Tetragonal AgCuCoF6 from first principles

The starting structure is that of LiCuCoF6 (P42nm), with Li replaced by Ag.

VASP relaxed the atoms and the lattice in PBE+U, with PBE PAW potentials (F, Co, Cu, Ag), a 520 eV cutoff, Gaussian smearing of 0.05 eV, U = 3.32 eV on Co d and 5×5×2 k-points along the computed cell's own vectors. r2SCAN was run once at that geometry, with no U, from the same starting spins. The spins are collinear and spin–orbit coupling is left out, so no moment has an orbital part. An atom's moment is the part within a sphere round it, so the atoms' moments needn't add up to the cell's. In a test, such moments on V to Ni lay typically 0.2 to 0.4 μB from measured ordered moments. In a test, a search of spin orders like the one below ended with antiparallel spins for three in four known antiferromagnets, and with parallel ones for seven in eight ferromagnets.

Computing times, on virtual CPUs of a shared server
Method | k-points | Work | Runs | Total CPU time
PBE+U (VASP) | 5×5×2 | 1 cell of 18 atoms, relaxed | 46 | 54 h
r2SCAN (VASP) | 5×5×2 | 1 cell of 18 atoms, fixed geometry | 1 | 4.6 h
A total includes any relaxation, mostly from another method's geometry, and further runs for band edges, spin states, other properties or references, whose cells and meshes can differ.

In a metal, r2SCAN tends to overstate moments. The PBE+U formation energy is against the pure elements, each relaxed by the same method but with no U on Co. It includes the fitted corrections of Wang et al. (2021) that the Materials Project uses: −0.462 eV for each F and −1.638 eV for each Co. In a test on known compounds, such values lay typically 0.05 eV per atom from measured enthalpies, and over 0.18 in one case of ten. It doesn't show whether the crystal is stable against other compounds.

The crystal is tetragonal (P42nm). Its 18-atom cell in extended XYZ format, in Å:
18
Lattice="4.8457 0 0 0 4.8457 0 0 0 9.9447" pbc="T T T"
F 0.871 3.975 1.635
F 1.025 3.82 4.852
F 1.01 3.836 8.428
F 3.975 0.871 1.635
F 3.82 1.025 4.852
F 3.836 1.01 8.428
F 1.398 1.398 9.825
F 1.413 1.413 3.456
F 1.552 1.552 6.608
F 3.432 3.432 3.456
F 3.294 3.294 6.608
F 3.448 3.448 9.825
Co 2.423 2.423 8.301
Co 0 0 3.328
Cu 2.423 2.423 4.961
Cu 0 0 9.933
Ag 2.423 2.423 1.658
Ag 0 0 6.63

Spin moments in μB, in the same order of atoms:
PBE+U: 0.14 0.13 0.12 0.14 0.13 0.12 0.13 0.12 0.14 0.12 0.14 0.13 2.87 2.87 0.82 0.82 0.45 0.45
r2SCAN: 0.14 0.12 0.12 0.14 0.12 0.12 0.12 0.12 0.14 0.12 0.14 0.12 2.94 2.94 0.84 0.84 0.42 0.42

Property | Method and value
Net spin moment of the 18-atom cell | PBE+U gives 10.00 μB, r2SCAN gives 10.00 μB
Formation energy | PBE+U gives −1.853 eV/atom
Volume | PBE+U gives 12.97 Å³ per atom

In PBE+U the state given has parallel spins, and no gap or one of under 0.1 eV. Its spins started with sizes of 4 μB on Co and 1 μB on Cu. The crystal was first relaxed from a start with parallel spins, and two other patterns of signs were then tried at that geometry. The first state is the one given. The nearest other had antiparallel spins that don't cancel, with a net moment of 5.68 μB for this cell, and lay 249 meV per atom of Co or Cu above it. An order that wasn't tried may lie lower. The same was done from low starting moments on Co, which ended 86 meV per atom higher, with no moment on Co. The relaxation kept the symmetry of the atoms and their starting spins. Any distortions of under 0.02 Å were then averaged out.